Relaxed structures: Nb2O5

In Nb2O5, every Nb atom was replaced by V or Ta. Each began in the structure of Nb2O5, and the atoms and the lattice relaxed within its symmetry.

V2O5 (C2/m), unstable to distortion according to a learned potential, relaxed in PBEsol (VASP):
{"group": "C2/m", "cell": {"a": 7.58, "b": 6.241, "c": 5.09, "beta": 125.04}, "sites": [["O", "2a", 0, 0, 0], ["O", "4f", 0.25, 0.25, 0.5], ["O", "4i", 0.0886, 0.5, 0.7944], ["V", "4i", 0.2343, 0.5, 0.6489]]}

V2O5 (C2/m), unstable to distortion according to a learned potential, relaxed in r2SCAN (VASP):
{"group": "C2/m", "cell": {"a": 7.576, "b": 6.242, "c": 5.035, "beta": 124.09}, "sites": [["O", "2a", 0, 0, 0], ["O", "4f", 0.25, 0.25, 0.5], ["O", "4i", 0.0901, 0.5, 0.7984], ["V", "4i", 0.2373, 0.5, 0.6537]]}

Ta2O5 (C2/m), relaxed in BLYP (SIESTA):
{"group": "C2/m", "cell": {"a": 8.66, "b": 6.806, "c": 5.87, "beta": 130.92}, "sites": [["O", "2a", 0, 0, 0], ["O", "4f", 0.25, 0.25, 0.5], ["O", "4i", 0.0904, 0.5, 0.7792], ["Ta", "4i", 0.2205, 0.5, 0.6215]]}

V2O5 (C2/m), held on the lattice of Nb2O5, relaxed in PBEsol (VASP) (doubtful):
{"group": "C2/m", "cell": {"a": 8.41, "b": 6.729, "c": 5.626, "beta": 129.55}, "sites": [["O", "2a", 0, 0, 0], ["O", "4f", 0.25, 0.25, 0.5], ["O", "4i", 0.1259, 0.5, 0.7752], ["V", "4i", 0.2493, 0.5, 0.6421]]}

V2O5 (C2/m), held on the lattice of Nb2O5, relaxed in r2SCAN (VASP):
{"group": "C2/m", "cell": {"a": 8.315, "b": 6.804, "c": 5.419, "beta": 128.12}, "sites": [["O", "2a", 0, 0, 0], ["O", "4f", 0.25, 0.25, 0.5], ["O", "4i", 0.1262, 0.5, 0.7847], ["V", "4i", 0.2499, 0.5, 0.6431]]}

V2O5 (C2/m), held on the lattice of Nb2O5, relaxed in BLYP (SIESTA):
{"group": "C2/m", "cell": {"a": 8.573, "b": 6.836, "c": 5.771, "beta": 129.47}, "sites": [["O", "2a", 0, 0, 0], ["O", "4f", 0.25, 0.25, 0.5], ["O", "4i", 0.1299, 0.5, 0.7748], ["V", "4i", 0.2469, 0, 0.3548]]}
